Relaxed structures: Pt2Ni2GeSi3

Biaxial strain was applied to Pt2Ni2GeSi3 in the (100) plane. Positive strain is tensile. Indices refer to the conventional cell of the ordered crystal (Pm). The atoms and the rest of the lattice relaxed, so that the only stress is the imposed one.

Pt2Ni2GeSi3 (Pm), relaxed in PBE (VASP):
{"group": "Pm", "cell": {"a": 5.388, "b": 3.532, "c": 5.98, "beta": 90.24}, "sites": [["Ge", "1a", 0.7088, 0, 0.0828], ["Ni", "1a", 0.0075, 0, 0.7964], ["Ni", "1b", 0.0025, 0.5, 0.1985], ["Pt", "1a", 0.497, 0, 0.6968], ["Pt", "1b", 0.4906, 0.5, 0.3085], ["Si", "1a", 0.1649, 0, 0.418], ["Si", "1b", 0.2963, 0.5, 0.9184], ["Si", "1b", 0.8325, 0.5, 0.5805]]}

Pt2Ni2GeSi3 (Pm), relaxed in PBEsol (CP2K):
{"group": "Pm", "cell": {"a": 5.324, "b": 3.533, "c": 5.908, "beta": 90.19}, "sites": [["Ge", "1a", 0.7094, 0, 0.0844], ["Ni", "1a", 0.0094, 0, 0.7959], ["Ni", "1b", 0.001, 0.5, 0.1993], ["Pt", "1a", 0.4989, 0, 0.6948], ["Pt", "1b", 0.4893, 0.5, 0.3102], ["Si", "1a", 0.164, 0, 0.4148], ["Si", "1b", 0.2944, 0.5, 0.9163], ["Si", "1b", 0.8336, 0.5, 0.5842]]}

Pt2Ni2GeSi3 (Pm), -1.6% biaxial strain in the (100) plane, relaxed in PBE (VASP):
{"group": "Pm", "cell": {"a": 5.468, "b": 3.475, "c": 5.885, "beta": 90.39}, "sites": [["Ge", "1a", 0.7078, 0, 0.0823], ["Ni", "1a", 0.0092, 0, 0.8004], ["Ni", "1b", 0.0024, 0.5, 0.1943], ["Pt", "1a", 0.4968, 0, 0.6961], ["Pt", "1b", 0.4889, 0.5, 0.309], ["Si", "1a", 0.1629, 0, 0.4185], ["Si", "1b", 0.2984, 0.5, 0.9195], ["Si", "1b", 0.8336, 0.5, 0.5798]]}

Pt2Ni2GeSi3 (Pm), -1.6% biaxial strain in the (100) plane, relaxed in PBEsol (CP2K):
{"group": "Pm", "cell": {"a": 5.406, "b": 3.475, "c": 5.814, "beta": 90.33}, "sites": [["Ge", "1a", 0.7083, 0, 0.0839], ["Ni", "1a", 0.0111, 0, 0.8002], ["Ni", "1b", 0.001, 0.5, 0.1949], ["Pt", "1a", 0.4988, 0, 0.6942], ["Pt", "1b", 0.4874, 0.5, 0.3107], ["Si", "1a", 0.1622, 0, 0.4153], ["Si", "1b", 0.2966, 0.5, 0.9174], ["Si", "1b", 0.8344, 0.5, 0.5834]]}

Pt2Ni2GeSi3 (Pm), -0.8% biaxial strain in the (100) plane, relaxed in PBE (VASP):
{"group": "Pm", "cell": {"a": 5.426, "b": 3.503, "c": 5.932, "beta": 90.32}, "sites": [["Ge", "1a", 0.7082, 0, 0.0825], ["Ni", "1a", 0.0083, 0, 0.7985], ["Ni", "1b", 0.0024, 0.5, 0.1964], ["Pt", "1a", 0.4969, 0, 0.6964], ["Pt", "1b", 0.4898, 0.5, 0.3089], ["Si", "1a", 0.1639, 0, 0.4182], ["Si", "1b", 0.2974, 0.5, 0.919], ["Si", "1b", 0.8331, 0.5, 0.5802]]}

Pt2Ni2GeSi3 (Pm), -0.8% biaxial strain in the (100) plane, relaxed in PBEsol (CP2K):
{"group": "Pm", "cell": {"a": 5.365, "b": 3.504, "c": 5.861, "beta": 90.26}, "sites": [["Ge", "1a", 0.7087, 0, 0.0841], ["Ni", "1a", 0.0102, 0, 0.7981], ["Ni", "1b", 0.001, 0.5, 0.197], ["Pt", "1a", 0.4988, 0, 0.6944], ["Pt", "1b", 0.4884, 0.5, 0.3106], ["Si", "1a", 0.163, 0, 0.415], ["Si", "1b", 0.2957, 0.5, 0.9169], ["Si", "1b", 0.8341, 0.5, 0.5838]]}

Pt2Ni2GeSi3 (Pm), +0.8% biaxial strain in the (100) plane, relaxed in PBE (VASP):
{"group": "Pm", "cell": {"a": 5.349, "b": 3.56, "c": 6.028, "beta": 90.16}, "sites": [["Ge", "1a", 0.7096, 0, 0.0832], ["Ni", "1a", 0.0066, 0, 0.7943], ["Ni", "1b", 0.0026, 0.5, 0.2007], ["Pt", "1a", 0.497, 0, 0.6974], ["Pt", "1b", 0.4914, 0.5, 0.3081], ["Si", "1a", 0.166, 0, 0.4179], ["Si", "1b", 0.2949, 0.5, 0.9177], ["Si", "1b", 0.8319, 0.5, 0.5808]]}

Pt2Ni2GeSi3 (Pm), +0.8% biaxial strain in the (100) plane, relaxed in PBEsol (CP2K):
{"group": "Pm", "cell": {"a": 5.283, "b": 3.56, "c": 5.956, "beta": 90.12}, "sites": [["Ge", "1a", 0.7104, 0, 0.0847], ["Ni", "1a", 0.0087, 0, 0.7936], ["Ni", "1b", 0.0009, 0.5, 0.202], ["Pt", "1a", 0.4991, 0, 0.6953], ["Pt", "1b", 0.4901, 0.5, 0.3097], ["Si", "1a", 0.165, 0, 0.4147], ["Si", "1b", 0.2927, 0.5, 0.9156], ["Si", "1b", 0.8332, 0.5, 0.5844]]}

Pt2Ni2GeSi3 (Pm), +1.6% biaxial strain in the (100) plane, relaxed in PBE (VASP):
{"group": "Pm", "cell": {"a": 5.307, "b": 3.588, "c": 6.076, "beta": 90.07}, "sites": [["Ge", "1a", 0.7108, 0, 0.0836], ["Ni", "1a", 0.0058, 0, 0.7918], ["Ni", "1b", 0.0025, 0.5, 0.2033], ["Pt", "1a", 0.4972, 0, 0.6982], ["Pt", "1b", 0.4922, 0.5, 0.3074], ["Si", "1a", 0.1672, 0, 0.4178], ["Si", "1b", 0.293, 0.5, 0.9169], ["Si", "1b", 0.8313, 0.5, 0.581]]}

Pt2Ni2GeSi3 (Pm), +1.6% biaxial strain in the (100) plane, relaxed in PBEsol (CP2K):
{"group": "Pm", "cell": {"a": 5.238, "b": 3.588, "c": 6.003, "beta": 90.04}, "sites": [["Ge", "1a", 0.7117, 0, 0.0852], ["Ni", "1a", 0.0076, 0, 0.7907], ["Ni", "1b", 0.001, 0.5, 0.2047], ["Pt", "1a", 0.4992, 0, 0.6962], ["Pt", "1b", 0.491, 0.5, 0.3091], ["Si", "1a", 0.1661, 0, 0.4146], ["Si", "1b", 0.2906, 0.5, 0.9147], ["Si", "1b", 0.8328, 0.5, 0.5847]]}

Pt2Ni2GeSi3 (Pm), +1.6% biaxial strain in the (100) plane, other dimensions held, relaxed in PBE (VASP):
{"group": "Pm", "cell": {"a": 5.388, "b": 3.588, "c": 6.076, "beta": 90.25}, "sites": [["Ge", "1a", 0.7107, 0, 0.0835], ["Ni", "1a", 0.0049, 0, 0.7921], ["Ni", "1b", 0.0042, 0.5, 0.2024], ["Pt", "1a", 0.4953, 0, 0.6985], ["Pt", "1b", 0.4925, 0.5, 0.3075], ["Si", "1a", 0.1682, 0, 0.4181], ["Si", "1b", 0.2942, 0.5, 0.9176], ["Si", "1b", 0.8299, 0.5, 0.5804]]}

Pt2Ni2GeSi3 (Pm), +1.6% biaxial strain in the (100) plane, other dimensions held, relaxed in PBEsol (CP2K):
{"group": "Pm", "cell": {"a": 5.325, "b": 3.588, "c": 6.003, "beta": 90.2}, "sites": [["Ge", "1a", 0.7117, 0, 0.085], ["Ni", "1a", 0.0071, 0, 0.7914], ["Ni", "1b", 0.0025, 0.5, 0.2037], ["Pt", "1a", 0.4975, 0, 0.6963], ["Pt", "1b", 0.4911, 0.5, 0.3092], ["Si", "1a", 0.1672, 0, 0.415], ["Si", "1b", 0.292, 0.5, 0.9154], ["Si", "1b", 0.8311, 0.5, 0.584]]}
